Computed properties of Mg4ZnS4Te (I-4)

Mg4ZnS4Te was built from Zn5S4Te (I-4; itself made from ZnS by substitution) by replacing 80% of the Zn by Mg in an ordered pattern.

How was it computed?
Structure relaxed by r2SCAN in our DFT code. Also run on that structure: the hybrid HSE06 (VASP). Relaxed separately: PBEsol (our DFT code).

Computing times, on virtual CPUs of a shared AMD EPYC server
Method | k-points | One run
r2SCAN (our DFT code) | 5×5×5 | 54 s on 1 CPU
PBEsol (our DFT code) | 5×5×5 | 29 s on 1 CPU
OFR2 (VASP) | 5×5×5 | not given
B3LYP (VASP) | 3×3×3 | not given
HSE06 (VASP) | 3×3×3 | not given
One run is the wall time to compute the 10-atom cell from scratch, at fixed geometry with those k-points, plus any analysis of its bands, orbitals and charges, which differs between methods.

Spin-orbit coupling is left out of the properties listed below, though the crystal holds Te. The formation energy's elemental references include the S8 molecule.

Where are the atoms?
data_Mg4ZnS4Te
_symmetry_space_group_name_H-M 'I-4'
_symmetry_Int_Tables_number 82
_cell_length_a 9.1
_cell_length_b 9.1
_cell_length_c 5.755
_cell_angle_alpha 90
_cell_angle_beta 90
_cell_angle_gamma 90
loop_
_atom_site_label
_atom_site_fract_x
_atom_site_fract_y
_atom_site_fract_z
S1 0.4054 0.3115 0.2587
Mg1 0.6115 0.2185 0.0271
Zn1 0 0 0
Te1 0 0.5 0.25

Mg has 3 S at 2.45 to 2.47 and 1 Te at 2.74 Å; Zn has 4 S at 2.37 Å.

What does the calculation predict?
Property | Method and value
Band gap (eV) | r2SCAN gives 3.34, HSE06 gives 3.71, PBEsol gives 2.61
Formation energy (eV/atom) | r2SCAN gives −1.374, PBEsol gives −1.153
Volume per atom (Å³) | r2SCAN gives 23.83, PBEsol gives 23.57
Mean static permittivity | r2SCAN gives 7.2, PBEsol gives 7.8
Bulk modulus (GPa) | PBEsol gives 56
Harmonic-mean electron mass (m_e) | r2SCAN gives 0.244, PBEsol gives 0.212

In r2SCAN the gap is direct; the valence edge is mainly S p and Te p; the conduction edge is mainly Mg s and S s.

What is known of its stability?
At 0 K, r2SCAN finds no imaginary vibration at the zone centre. Its r2SCAN energy of mixing from Zn5S4Te and Mg5S4Te in the I-4 structure is +19 meV/atom.